Relaxed structures: Mo2GaC

In Mo2GaC, one Mo atom in 16 was replaced by Sn, Au or Bi. All runs used one cell of 32 atoms, in which the atoms and the lattice relaxed.

Mo2GaC (P63/mmc), relaxed in HSE12:
{"group": "P6_3/mmc", "cell": {"a": 3.034, "c": 13.044}, "sites": [["C", "2a", 0, 0, 0], ["Ga", "2c", "1/3", "2/3", 0.25], ["Mo", "4f", "1/3", "2/3", 0.5879]]}

Sn substituting for Mo in Mo2GaC (P63/mmc), 1 in 16, relaxed in r2SCAN:
{"group": "P3m1", "cell": {"a": 6.143, "c": 13.233}, "sites": [["C", "1b", "1/3", "2/3", 0.0031], ["C", "1b", "1/3", "2/3", 0.494], ["C", "3d", 0.3264, 0.1632, 0.4943], ["C", "3d", 0.3268, 0.1634, 0.0008], ["Ga", "1a", 0, 0, 0.2477], ["Ga", "1c", "2/3", "1/3", 0.7471], ["Ga", "3d", 0.1869, 0.3738, 0.7599], ["Ga", "3d", 0.5029, 0.0058, 0.2469], ["Mo", "1a", 0, 0, 0.9082], ["Mo", "1c", "2/3", "1/3", 0.0864], ["Mo", "1c", "2/3", "1/3", 0.4101], ["Mo", "3d", 0.1632, 0.3265, 0.4055], ["Mo", "3d", 0.1659, 0.3318, 0.0894], ["Mo", "3d", 0.5006, 0.0013, 0.9166], ["Mo", "3d", 0.5031, 0.0062, 0.5781], ["Sn", "1a", 0, 0, 0.6288]]}

Sn substituting for Mo in Mo2GaC (P63/mmc), 1 in 16, relaxed in PBEsol:
{"group": "P3m1", "cell": {"a": 6.093, "c": 13.219}, "sites": [["C", "1b", "1/3", "2/3", 0.0025], ["C", "1b", "1/3", "2/3", 0.4936], ["C", "3d", 0.3266, 0.1633, 0.4944], ["C", "3d", 0.3273, 0.1637, 0.0011], ["Ga", "1a", 0, 0, 0.2476], ["Ga", "1c", "2/3", "1/3", 0.7473], ["Ga", "3d", 0.1853, 0.3707, 0.7599], ["Ga", "3d", 0.5022, 0.0045, 0.247], ["Mo", "1a", 0, 0, 0.9091], ["Mo", "1c", "2/3", "1/3", 0.0869], ["Mo", "1c", "2/3", "1/3", 0.4101], ["Mo", "3d", 0.1634, 0.3268, 0.4055], ["Mo", "3d", 0.1663, 0.3325, 0.0893], ["Mo", "3d", 0.501, 0.002, 0.9164], ["Mo", "3d", 0.5028, 0.0055, 0.5787], ["Sn", "1a", 0, 0, 0.6258]]}

Sn substituting for Mo in Mo2GaC (P63/mmc), 1 in 16, relaxed in HSE06:
{"group": "P3m1", "cell": {"a": 6.103, "c": 13.243}, "sites": [["C", "1b", "1/3", "2/3", 0.0033], ["C", "1b", "1/3", "2/3", 0.4934], ["C", "3d", 0.3261, 0.1631, 0.4942], ["C", "3d", 0.3278, 0.1639, 0.0012], ["Ga", "1a", 0, 0, 0.2478], ["Ga", "1c", "2/3", "1/3", 0.747], ["Ga", "3d", 0.1845, 0.369, 0.7611], ["Ga", "3d", 0.5031, 0.0063, 0.2466], ["Mo", "1a", 0, 0, 0.9103], ["Mo", "1c", "2/3", "1/3", 0.0854], ["Mo", "1c", "2/3", "1/3", 0.4111], ["Mo", "3d", 0.1629, 0.3259, 0.4061], ["Mo", "3d", 0.1659, 0.3317, 0.0886], ["Mo", "3d", 0.5001, 0.0002, 0.9175], ["Mo", "3d", 0.5028, 0.0056, 0.5767], ["Sn", "1a", 0, 0, 0.6255]]}

Sn substituting for Mo in Mo2GaC (P63/mmc), 1 in 16, relaxed in HSE12:
{"group": "P3m1", "cell": {"a": 6.094, "c": 13.212}, "sites": [["C", "1b", "1/3", "2/3", 0.0039], ["C", "1b", "1/3", "2/3", 0.4934], ["C", "3d", 0.3254, 0.1627, 0.4943], ["C", "3d", 0.3277, 0.1639, 0.001], ["Ga", "1a", 0, 0, 0.2479], ["Ga", "1c", "2/3", "1/3", 0.7471], ["Ga", "3d", 0.1846, 0.3691, 0.7611], ["Ga", "3d", 0.5038, 0.0076, 0.2466], ["Mo", "1a", 0, 0, 0.9101], ["Mo", "1c", "2/3", "1/3", 0.085], ["Mo", "1c", "2/3", "1/3", 0.4115], ["Mo", "3d", 0.0008, 0.5004, 0.9176], ["Mo", "3d", 0.1628, 0.3256, 0.406], ["Mo", "3d", 0.1656, 0.3312, 0.0888], ["Mo", "3d", 0.5026, 0.0053, 0.5764], ["Sn", "1a", 0, 0, 0.6258]]}

Au substituting for Mo in Mo2GaC (P63/mmc), 1 in 16, relaxed in r2SCAN:
{"group": "P3m1", "cell": {"a": 6.101, "c": 13.297}, "sites": [["Au", "1a", 0, 0, 0.641], ["C", "1b", "1/3", "2/3", 0.0002], ["C", "1b", "1/3", "2/3", 0.4948], ["C", "3d", 0.3244, 0.1622, 0.496], ["C", "3d", 0.3295, 0.1648, 0.0012], ["Ga", "1a", 0, 0, 0.2477], ["Ga", "1c", "2/3", "1/3", 0.7461], ["Ga", "3d", 0.1825, 0.365, 0.7562], ["Ga", "3d", 0.5002, 0.0004, 0.2471], ["Mo", "1a", 0, 0, 0.9122], ["Mo", "1c", "2/3", "1/3", 0.088], ["Mo", "1c", "2/3", "1/3", 0.4057], ["Mo", "3d", 0.162, 0.324, 0.4071], ["Mo", "3d", 0.1677, 0.3354, 0.0891], ["Mo", "3d", 0.5011, 0.0021, 0.9138], ["Mo", "3d", 0.5058, 0.0116, 0.5776]]}

Au substituting for Mo in Mo2GaC (P63/mmc), 1 in 16, relaxed in PBEsol:
{"group": "P3m1", "cell": {"a": 6.052, "c": 13.266}, "sites": [["Au", "1a", 0, 0, 0.6365], ["C", "1b", "1/3", "2/3", 0.0002], ["C", "1b", "1/3", "2/3", 0.4945], ["C", "3d", 0.3229, 0.1615, 0.4966], ["C", "3d", 0.3299, 0.165, 0.0011], ["Ga", "1a", 0, 0, 0.2477], ["Ga", "1c", "2/3", "1/3", 0.7463], ["Ga", "3d", 0.1808, 0.3617, 0.756], ["Ga", "3d", 0.5006, 0.0013, 0.2473], ["Mo", "1a", 0, 0, 0.9121], ["Mo", "1c", "2/3", "1/3", 0.0879], ["Mo", "1c", "2/3", "1/3", 0.407], ["Mo", "3d", 0.1624, 0.3248, 0.4071], ["Mo", "3d", 0.1677, 0.3354, 0.0892], ["Mo", "3d", 0.501, 0.002, 0.9136], ["Mo", "3d", 0.505, 0.01, 0.5783]]}

Au substituting for Mo in Mo2GaC (P63/mmc), 1 in 16, relaxed in HSE06:
{"group": "P3m1", "cell": {"a": 6.063, "c": 13.294}, "sites": [["Au", "1a", 0, 0, 0.6382], ["C", "1b", "1/3", "2/3", 0.0001], ["C", "1b", "1/3", "2/3", 0.4944], ["C", "3d", 0.3231, 0.1616, 0.4963], ["C", "3d", 0.3297, 0.1648, 0.0012], ["Ga", "1a", 0, 0, 0.2479], ["Ga", "1c", "2/3", "1/3", 0.7459], ["Ga", "3d", 0.1804, 0.3608, 0.7573], ["Ga", "3d", 0.5011, 0.0021, 0.2467], ["Mo", "1a", 0, 0, 0.9136], ["Mo", "1c", "2/3", "1/3", 0.0866], ["Mo", "1c", "2/3", "1/3", 0.4071], ["Mo", "3d", 0.1617, 0.3235, 0.4078], ["Mo", "3d", 0.1678, 0.3356, 0.0882], ["Mo", "3d", 0.5009, 0.0018, 0.9145], ["Mo", "3d", 0.5057, 0.0114, 0.5767]]}

Au substituting for Mo in Mo2GaC (P63/mmc), 1 in 16, relaxed in HSE12:
{"group": "P3m1", "cell": {"a": 6.052, "c": 13.275}, "sites": [["Au", "1a", 0, 0, 0.6386], ["C", "1b", "1/3", "2/3", 0.0001], ["C", "1b", "1/3", "2/3", 0.4943], ["C", "3d", 0.3226, 0.1613, 0.4963], ["C", "3d", 0.3295, 0.1648, 0.0012], ["Ga", "1a", 0, 0, 0.248], ["Ga", "1c", "2/3", "1/3", 0.7458], ["Ga", "3d", 0.1804, 0.3608, 0.7575], ["Ga", "3d", 0.5015, 0.0031, 0.2465], ["Mo", "1a", 0, 0, 0.9135], ["Mo", "1c", "2/3", "1/3", 0.0864], ["Mo", "1c", "2/3", "1/3", 0.4071], ["Mo", "3d", 0.1617, 0.3233, 0.4077], ["Mo", "3d", 0.1678, 0.3355, 0.0883], ["Mo", "3d", 0.5008, 0.0017, 0.9144], ["Mo", "3d", 0.5057, 0.0114, 0.5766]]}

Bi substituting for Mo in Mo2GaC (P63/mmc), 1 in 16, relaxed in r2SCAN:
{"group": "P3m1", "cell": {"a": 6.187, "c": 13.273}, "sites": [["Bi", "1a", 0, 0, 0.641], ["C", "1b", "1/3", "2/3", 0.006], ["C", "1b", "1/3", "2/3", 0.4936], ["C", "3d", 0.3259, 0.1629, 0.0016], ["C", "3d", 0.3342, 0.1671, 0.4897], ["Ga", "1a", 0, 0, 0.2475], ["Ga", "1c", "2/3", "1/3", 0.7465], ["Ga", "3d", 0.0035, 0.5018, 0.2457], ["Ga", "3d", 0.194, 0.388, 0.7647], ["Mo", "1a", 0, 0, 0.9066], ["Mo", "1c", "2/3", "1/3", 0.0886], ["Mo", "1c", "2/3", "1/3", 0.402], ["Mo", "3d", 0.1635, 0.327, 0.4042], ["Mo", "3d", 0.1645, 0.329, 0.0896], ["Mo", "3d", 0.5003, 0.0005, 0.9209], ["Mo", "3d", 0.5051, 0.0101, 0.573]]}

Bi substituting for Mo in Mo2GaC (P63/mmc), 1 in 16, relaxed in PBEsol:
{"group": "P3m1", "cell": {"a": 6.132, "c": 13.252}, "sites": [["Bi", "1a", 0, 0, 0.6359], ["C", "1b", "1/3", "2/3", 0.0053], ["C", "1b", "1/3", "2/3", 0.4928], ["C", "3d", 0.3261, 0.1631, 0.0017], ["C", "3d", 0.333, 0.1665, 0.4905], ["Ga", "1a", 0, 0, 0.2473], ["Ga", "1c", "2/3", "1/3", 0.7467], ["Ga", "3d", 0.0011, 0.5006, 0.246], ["Ga", "3d", 0.1922, 0.3844, 0.764], ["Mo", "1a", 0, 0, 0.9076], ["Mo", "1c", "2/3", "1/3", 0.088], ["Mo", "1c", "2/3", "1/3", 0.4041], ["Mo", "3d", 0.1636, 0.3272, 0.4044], ["Mo", "3d", 0.1651, 0.3302, 0.0896], ["Mo", "3d", 0.5005, 0.0009, 0.92], ["Mo", "3d", 0.504, 0.0081, 0.5747]]}

Bi substituting for Mo in Mo2GaC (P63/mmc), 1 in 16, relaxed in HSE06:
{"group": "P3m1", "cell": {"a": 6.141, "c": 13.303}, "sites": [["Bi", "1a", 0, 0, 0.6374], ["C", "1b", "1/3", "2/3", 0.0064], ["C", "1b", "1/3", "2/3", 0.4932], ["C", "3d", 0.3271, 0.1635, 0.0019], ["C", "3d", 0.3333, 0.1666, 0.4898], ["Ga", "1a", 0, 0, 0.2477], ["Ga", "1c", "2/3", "1/3", 0.7458], ["Ga", "3d", 0.0023, 0.5012, 0.2456], ["Ga", "3d", 0.1918, 0.3835, 0.7658], ["Mo", "1a", 0, 0, 0.9087], ["Mo", "1c", "2/3", "1/3", 0.0874], ["Mo", "1c", "2/3", "1/3", 0.403], ["Mo", "3d", 0.0008, 0.5004, 0.9216], ["Mo", "3d", 0.1634, 0.3268, 0.4048], ["Mo", "3d", 0.1645, 0.329, 0.089], ["Mo", "3d", 0.5048, 0.0097, 0.5717]]}

Bi substituting for Mo in Mo2GaC (P63/mmc), 1 in 16, relaxed in HSE12:
{"group": "P3m1", "cell": {"a": 6.131, "c": 13.286}, "sites": [["Bi", "1a", 0, 0, 0.6379], ["C", "1b", "1/3", "2/3", 0.0071], ["C", "1b", "1/3", "2/3", 0.4934], ["C", "3d", 0.3272, 0.1636, 0.0018], ["C", "3d", 0.3327, 0.1664, 0.4898], ["Ga", "1a", 0, 0, 0.2479], ["Ga", "1c", "2/3", "1/3", 0.7458], ["Ga", "3d", 0.0012, 0.5006, 0.2455], ["Ga", "3d", 0.1918, 0.3836, 0.7659], ["Mo", "1a", 0, 0, 0.9085], ["Mo", "1c", "2/3", "1/3", 0.087], ["Mo", "1c", "2/3", "1/3", 0.403], ["Mo", "3d", 0.002, 0.501, 0.9218], ["Mo", "3d", 0.1633, 0.3267, 0.4046], ["Mo", "3d", 0.1641, 0.3283, 0.0892], ["Mo", "3d", 0.5049, 0.0098, 0.5713]]}
